Relaxed structures: Ag2F

The amount of Na in Ag2F was varied, by putting it in place of one Ag atom in cells of 27, 12 and 6 atoms. In each cell the atoms and the lattice relaxed.

Na substituting for Ag in Ag2F (P-3m1), 5.56% Na, relaxed in r2SCAN (VASP):
{"group": "R3m", "cell": {"a": 9.023, "c": 17.125}, "sites": [["Ag", "3a", 0, 0, 0.0078], ["Ag", "3a", 0, 0, 0.6743], ["Ag", "9b", 0.1097, 0.5548, 0.5458], ["Ag", "9b", 0.1099, 0.2199, 0.2146], ["Ag", "9b", 0.1107, 0.2213, 0.5453], ["Ag", "18c", 0.0001, 0.3372, 0.3408], ["F", "9b", 0.2194, 0.4388, 0.1069], ["F", "9b", 0.2208, 0.1104, 0.111], ["F", "9b", 0.2217, 0.4434, 0.4438], ["Na", "3a", 0, 0, 0.3705]]}

Na substituting for Ag in Ag2F (P-3m1), 5.56% Na, relaxed in LDA (VASP):
{"group": "R3m", "cell": {"a": 8.71, "c": 16.971}, "sites": [["Ag", "3a", 0, 0, 0.0077], ["Ag", "3a", 0, 0, 0.6736], ["Ag", "9b", 0.1093, 0.2187, 0.2154], ["Ag", "9b", 0.1101, 0.5551, 0.546], ["Ag", "9b", 0.1107, 0.2214, 0.5452], ["Ag", "18c", 0.0039, 0.3335, 0.674], ["F", "9b", 0.218, 0.4359, 0.1073], ["F", "9b", 0.2211, 0.1105, 0.1111], ["F", "9b", 0.2217, 0.4434, 0.4434], ["Na", "3a", 0, 0, 0.3696]]}

Na substituting for Ag in Ag2F (P-3m1), 5.56% Na, relaxed in PBE (SIESTA):
{"group": "R3m", "cell": {"a": 9.26, "c": 17.225}, "sites": [["Ag", "3a", 0, 0, 0.0088], ["Ag", "3a", 0, 0, 0.6749], ["Ag", "9b", 0.1104, 0.5552, 0.5454], ["Ag", "9b", 0.1106, 0.2213, 0.2137], ["Ag", "9b", 0.1107, 0.2214, 0.5448], ["Ag", "18c", 0.0001, 0.3376, 0.3415], ["F", "9b", 0.2194, 0.4389, 0.1064], ["F", "9b", 0.2206, 0.1103, 0.1115], ["F", "9b", 0.2216, 0.4432, 0.4437], ["Na", "3a", 0, 0, 0.3706]]}

Na substituting for Ag in Ag2F (P-3m1), 12.5% Na, relaxed in r2SCAN (VASP):
{"group": "P3m1", "cell": {"a": 6.04, "c": 5.701}, "sites": [["Ag", "1b", "1/3", "2/3", 0.3014], ["Ag", "3d", 0.0001, 0.5001, 0.6839], ["Ag", "3d", 0.331, 0.1655, 0.3053], ["F", "1c", "2/3", "1/3", 0.9893], ["F", "3d", 0.17, 0.34, 0.988], ["Na", "1a", 0, 0, 0.778]]}

Na substituting for Ag in Ag2F (P-3m1), 12.5% Na, relaxed in LDA (VASP):
{"group": "P3m1", "cell": {"a": 5.836, "c": 5.636}, "sites": [["Ag", "1b", "1/3", "2/3", 0.3025], ["Ag", "3d", 0.3296, 0.1648, 0.3061], ["Ag", "3d", 0.5001, 0.0002, 0.684], ["F", "1c", "2/3", "1/3", 0.991], ["F", "3d", 0.1713, 0.3426, 0.9881], ["Na", "1a", 0, 0, 0.7719]]}

Na substituting for Ag in Ag2F (P-3m1), 12.5% Na, relaxed in PBE (SIESTA):
{"group": "P3m1", "cell": {"a": 6.202, "c": 5.737}, "sites": [["Ag", "1b", "1/3", "2/3", 0.2993], ["Ag", "3d", 0.0004, 0.5002, 0.6855], ["Ag", "3d", 0.3316, 0.1658, 0.3039], ["F", "1c", "2/3", "1/3", 0.988], ["F", "3d", 0.1699, 0.3398, 0.9882], ["Na", "1a", 0, 0, 0.7799]]}

Na substituting for Ag in Ag2F (P-3m1), 25% Na, relaxed in r2SCAN (VASP):
6
Lattice="1.5183 -2.6298 0 1.5183 2.6298 0 0 0 11.4241" pbc="T T T"
Ag 1.518 0.877 1.705
Na 1.518 -0.877 4.314
F 0 0 5.523
Ag 1.518 0.877 7.46
Ag 1.518 -0.877 9.64
F 0 0 11.342

Na substituting for Ag in Ag2F (P-3m1), 25% Na, relaxed in LDA (VASP):
6
Lattice="1.4651 -2.5376 0 1.4651 2.5376 0 0 0 11.2739" pbc="T T T"
Ag 1.465 0.846 1.703
Na 1.465 -0.846 4.221
F 0 0 5.471
Ag 1.465 0.846 7.35
Ag 1.465 -0.846 9.507
F 0 0 11.207

Na substituting for Ag in Ag2F (P-3m1), 25% Na, relaxed in PBE (Quantum ESPRESSO):
6
Lattice="1.5541 -2.6918 0 1.5541 2.6918 0 0 0 11.5715" pbc="T T T"
Ag 1.554 0.897 1.717
Na 1.554 -0.897 4.379
F 0 0 5.591
Ag 1.554 0.897 7.58
Ag 1.554 -0.897 9.761
F 0 0 11.472
